Relaxed structures: Sr2TiO4

In Sr2TiO4, one O atom in 20 (next to 1 Ti) was replaced by H, As or Br. All runs used one cell of 35 atoms, in which the atoms and the lattice relaxed.

H substituting for O (next to 1 Ti) in Sr2TiO4 (I4/mmm), 1 in 20, spin-polarized, relaxed in r2SCAN:
{"group": "I4", "cell": {"a": 8.729, "c": 12.586}, "sites": [["H", "2a", 0, 0, 0.8334], ["O", "2a", 0, 0, 0.1622], ["O", "4b", 0, 0.5, 0.0013], ["O", "8c", 0.0983, 0.8036, 0.9967], ["O", "8c", 0.0991, 0.7997, 0.4996], ["O", "8c", 0.0995, 0.3016, 0.3413], ["O", "8c", 0.1026, 0.299, 0.6587], ["Sr", "2a", 0, 0, 0.358], ["Sr", "2a", 0, 0, 0.6357], ["Sr", "8c", 0.1033, 0.3066, 0.8572], ["Sr", "8c", 0.1037, 0.3067, 0.1449], ["Ti", "2a", 0, 0, 0.0165], ["Ti", "8c", 0.1018, 0.3007, 0.4996]]}

H substituting for O (next to 1 Ti) in Sr2TiO4 (I4/mmm), 1 in 20, spin-polarized, relaxed in PBEsol:
{"group": "I4", "cell": {"a": 8.689, "c": 12.481}, "sites": [["H", "2a", 0, 0, 0.8343], ["O", "2a", 0, 0, 0.1629], ["O", "4b", 0, 0.5, 0.0016], ["O", "8c", 0.0985, 0.8035, 0.9963], ["O", "8c", 0.099, 0.3017, 0.3406], ["O", "8c", 0.0991, 0.7998, 0.4996], ["O", "8c", 0.1027, 0.2988, 0.6594], ["Sr", "2a", 0, 0, 0.3582], ["Sr", "2a", 0, 0, 0.6357], ["Sr", "8c", 0.1032, 0.3068, 0.8574], ["Sr", "8c", 0.1038, 0.3066, 0.1447], ["Ti", "2a", 0, 0, 0.0161], ["Ti", "8c", 0.1019, 0.3007, 0.4995]]}

H substituting for O (next to 1 Ti) in Sr2TiO4 (I4/mmm), 1 in 20, spin-polarized, relaxed in r2SCAN+D3(BJ)-ATM:
{"group": "I4", "cell": {"a": 8.706, "c": 12.55}, "sites": [["H", "2a", 0, 0, 0.8337], ["O", "2a", 0, 0, 0.1623], ["O", "4b", 0, 0.5, 0.0014], ["O", "8c", 0.0984, 0.8036, 0.9965], ["O", "8c", 0.0991, 0.7997, 0.4996], ["O", "8c", 0.0994, 0.3015, 0.341], ["O", "8c", 0.1026, 0.2989, 0.659], ["Sr", "2a", 0, 0, 0.3578], ["Sr", "2a", 0, 0, 0.6362], ["Sr", "8c", 0.1032, 0.3065, 0.857], ["Sr", "8c", 0.1036, 0.3065, 0.145], ["Ti", "2a", 0, 0, 0.0162], ["Ti", "8c", 0.1018, 0.3006, 0.4996]]}

H substituting for O (next to 1 Ti) in Sr2TiO4 (I4/mmm), 1 in 20, spin-polarized, relaxed in HSE06:
{"group": "I4", "cell": {"a": 8.71, "c": 12.553}, "sites": [["H", "2a", 0, 0, 0.8333], ["O", "2a", 0, 0, 0.1617], ["O", "4b", 0, 0.5, 0.0013], ["O", "8c", 0.0982, 0.8038, 0.9968], ["O", "8c", 0.0992, 0.7996, 0.4994], ["O", "8c", 0.0996, 0.3018, 0.3418], ["O", "8c", 0.1023, 0.2988, 0.6582], ["Sr", "2a", 0, 0, 0.3579], ["Sr", "2a", 0, 0, 0.6355], ["Sr", "8c", 0.1032, 0.3066, 0.8572], ["Sr", "8c", 0.1041, 0.3072, 0.1451], ["Ti", "2a", 0, 0, 0.0168], ["Ti", "8c", 0.1017, 0.3006, 0.4995]]}

As substituting for O (next to 1 Ti) in Sr2TiO4 (I4/mmm), 1 in 20, spin-polarized, relaxed in r2SCAN:
{"group": "I4", "cell": {"a": 8.759, "c": 12.982}, "sites": [["As", "2a", 0, 0, 0.8252], ["O", "2a", 0, 0, 0.1674], ["O", "4b", 0, 0.5, 0.4946], ["O", "8c", 0.097, 0.8003, 0.0082], ["O", "8c", 0.0983, 0.3117, 0.6523], ["O", "8c", 0.1021, 0.798, 0.4991], ["O", "8c", 0.1033, 0.3002, 0.3442], ["Sr", "2a", 0, 0, 0.357], ["Sr", "2a", 0, 0, 0.6151], ["Sr", "8c", 0.1084, 0.3083, 0.1471], ["Sr", "8c", 0.1096, 0.3179, 0.8542], ["Ti", "2a", 0, 0, 0.0212], ["Ti", "8c", 0.1066, 0.3054, 0.5011]]}

As substituting for O (next to 1 Ti) in Sr2TiO4 (I4/mmm), 1 in 20, spin-polarized, relaxed in PBEsol:
{"group": "I4", "cell": {"a": 8.718, "c": 12.861}, "sites": [["As", "2a", 0, 0, 0.8243], ["O", "2a", 0, 0, 0.1682], ["O", "4b", 0, 0.5, 0.4936], ["O", "8c", 0.0973, 0.8013, 0.0075], ["O", "8c", 0.0989, 0.3137, 0.6533], ["O", "8c", 0.1014, 0.7981, 0.4999], ["O", "8c", 0.1035, 0.2983, 0.3438], ["Sr", "2a", 0, 0, 0.3577], ["Sr", "2a", 0, 0, 0.6158], ["Sr", "8c", 0.1088, 0.3101, 0.1472], ["Sr", "8c", 0.1097, 0.3165, 0.8538], ["Ti", "2a", 0, 0, 0.0235], ["Ti", "8c", 0.1065, 0.3052, 0.5003]]}

As substituting for O (next to 1 Ti) in Sr2TiO4 (I4/mmm), 1 in 20, spin-polarized, relaxed in r2SCAN+D3(BJ)-ATM:
{"group": "I4", "cell": {"a": 8.736, "c": 12.941}, "sites": [["As", "2a", 0, 0, 0.8252], ["O", "2a", 0, 0, 0.1678], ["O", "4b", 0, 0.5, 0.4947], ["O", "8c", 0.097, 0.8003, 0.0081], ["O", "8c", 0.0984, 0.3115, 0.6527], ["O", "8c", 0.1019, 0.7979, 0.499], ["O", "8c", 0.1035, 0.3002, 0.3439], ["Sr", "2a", 0, 0, 0.3569], ["Sr", "2a", 0, 0, 0.6153], ["Sr", "8c", 0.1083, 0.3081, 0.1474], ["Sr", "8c", 0.1095, 0.3177, 0.8539], ["Ti", "2a", 0, 0, 0.0212], ["Ti", "8c", 0.1064, 0.3053, 0.5011]]}

As substituting for O (next to 1 Ti) in Sr2TiO4 (I4/mmm), 1 in 20, spin-polarized, relaxed in HSE06:
{"group": "I4", "cell": {"a": 8.742, "c": 12.963}, "sites": [["As", "2a", 0, 0, 0.8251], ["O", "2a", 0, 0, 0.1667], ["O", "4b", 0, 0.5, 0.4943], ["O", "8c", 0.097, 0.8004, 0.0082], ["O", "8c", 0.098, 0.3121, 0.6512], ["O", "8c", 0.1024, 0.7981, 0.4993], ["O", "8c", 0.1032, 0.3002, 0.3449], ["Sr", "2a", 0, 0, 0.357], ["Sr", "2a", 0, 0, 0.6147], ["Sr", "8c", 0.1089, 0.3091, 0.1472], ["Sr", "8c", 0.1101, 0.3182, 0.8544], ["Ti", "2a", 0, 0, 0.0219], ["Ti", "8c", 0.107, 0.3057, 0.5013]]}

Br substituting for O (next to 1 Ti) in Sr2TiO4 (I4/mmm), 1 in 20, spin-polarized, relaxed in r2SCAN:
{"group": "I4", "cell": {"a": 8.769, "c": 12.915}, "sites": [["Br", "2a", 0, 0, 0.8222], ["O", "2a", 0, 0, 0.1705], ["O", "4b", 0, 0.5, 0.498], ["O", "8c", 0.0971, 0.8035, 0.0065], ["O", "8c", 0.0996, 0.3041, 0.6542], ["O", "8c", 0.1, 0.7976, 0.4968], ["O", "8c", 0.1046, 0.3044, 0.3427], ["Sr", "2a", 0, 0, 0.3585], ["Sr", "2a", 0, 0, 0.6119], ["Sr", "8c", 0.1091, 0.3115, 0.1454], ["Sr", "8c", 0.1096, 0.3196, 0.8564], ["Ti", "2a", 0, 0, 0.0303], ["Ti", "8c", 0.1069, 0.3048, 0.5007]]}

Br substituting for O (next to 1 Ti) in Sr2TiO4 (I4/mmm), 1 in 20, spin-polarized, relaxed in PBEsol:
{"group": "I4", "cell": {"a": 8.727, "c": 12.801}, "sites": [["Br", "2a", 0, 0, 0.8226], ["O", "2a", 0, 0, 0.1716], ["O", "4b", 0, 0.5, 0.4978], ["O", "8c", 0.0971, 0.8036, 0.0063], ["O", "8c", 0.0994, 0.3047, 0.6551], ["O", "8c", 0.1001, 0.7977, 0.4969], ["O", "8c", 0.1043, 0.3044, 0.342], ["Sr", "2a", 0, 0, 0.3588], ["Sr", "2a", 0, 0, 0.6118], ["Sr", "8c", 0.1089, 0.3118, 0.1452], ["Sr", "8c", 0.1094, 0.3195, 0.8563], ["Ti", "2a", 0, 0, 0.0305], ["Ti", "8c", 0.107, 0.3047, 0.5006]]}

Br substituting for O (next to 1 Ti) in Sr2TiO4 (I4/mmm), 1 in 20, spin-polarized, relaxed in r2SCAN+D3(BJ)-ATM:
{"group": "I4", "cell": {"a": 8.746, "c": 12.876}, "sites": [["Br", "2a", 0, 0, 0.8222], ["O", "2a", 0, 0, 0.1707], ["O", "4b", 0, 0.5, 0.4979], ["O", "8c", 0.0972, 0.8035, 0.0062], ["O", "8c", 0.0998, 0.3044, 0.6547], ["O", "8c", 0.0999, 0.7975, 0.497], ["O", "8c", 0.1047, 0.3041, 0.3424], ["Sr", "2a", 0, 0, 0.3584], ["Sr", "2a", 0, 0, 0.6121], ["Sr", "8c", 0.1088, 0.3112, 0.1456], ["Sr", "8c", 0.1097, 0.3195, 0.8561], ["Ti", "2a", 0, 0, 0.0301], ["Ti", "8c", 0.1068, 0.3047, 0.5007]]}

Br substituting for O (next to 1 Ti) in Sr2TiO4 (I4/mmm), 1 in 20, spin-polarized, relaxed in HSE06:
{"group": "I4", "cell": {"a": 8.751, "c": 12.894}, "sites": [["Br", "2a", 0, 0, 0.8222], ["O", "2a", 0, 0, 0.1702], ["O", "4b", 0, 0.5, 0.4978], ["O", "8c", 0.0976, 0.8027, 0.0064], ["O", "8c", 0.0992, 0.3044, 0.6534], ["O", "8c", 0.1001, 0.7978, 0.497], ["O", "8c", 0.1043, 0.3046, 0.3433], ["Sr", "2a", 0, 0, 0.3584], ["Sr", "2a", 0, 0, 0.6117], ["Sr", "8c", 0.1094, 0.3119, 0.1454], ["Sr", "8c", 0.11, 0.3201, 0.8564], ["Ti", "2a", 0, 0, 0.0306], ["Ti", "8c", 0.1075, 0.3051, 0.5009]]}
